Crystal record: SnBi2Se2S (Imm2)

This crystal was modelled from SnBi2Se3 (Immm; itself made from BiSe by substitution) by replacing 33.3% of the Se by S in an ordered pattern.

Method
We optimised the atoms and lattice with plane-wave PBE in VASP, keeping the symmetry.

Computing times, on virtual CPUs of a shared server
Method | k-points | One run
PBE (VASP) | 9×9×9 | 2.6 min on 2 CPUs
SCAN (VASP) | 9×9×9 | 4.8 min on 2 CPUs
One run is the wall time to compute the 6-atom cell from scratch, at fixed geometry with those k-points, plus any analysis of its bands, orbitals and charges, which differs between methods.

A machine-learned potential finds that this structure, once disturbed, distorts and gains at least 20 meV per atom. The density of states is a broadened average over interpolated bands, and can be 20% or more from the value at the Fermi level itself. The formation energy's elemental references include the S8 molecule.

Structure
data_SnBi2Se2S
_symmetry_space_group_name_H-M 'Imm2'
_symmetry_Int_Tables_number 44
_cell_length_a 4.618
_cell_length_b 6.074
_cell_length_c 11.744
_cell_angle_alpha 90
_cell_angle_beta 90
_cell_angle_gamma 90
loop_
_atom_site_label
_atom_site_fract_x
_atom_site_fract_y
_atom_site_fract_z
S1 0.5 0 0.3306
Se1 0 0.5 0.1677
Se2 0.5 0 0.0023
Sn1 0 0 0.4898
Bi1 0 0 0.8337
Bi2 0 0 0.1759

Properties
Property | PBE
Formation energy (eV/atom) | −0.219
Volume per atom (Å³) | 27.45
Density of states within 0.4 eV of E_F (states/eV per atom) | 0.46

It has no band gap in PBE. The machine-learned potential MACE-MPA-0 has no result, as it relaxes the crystal to another structure.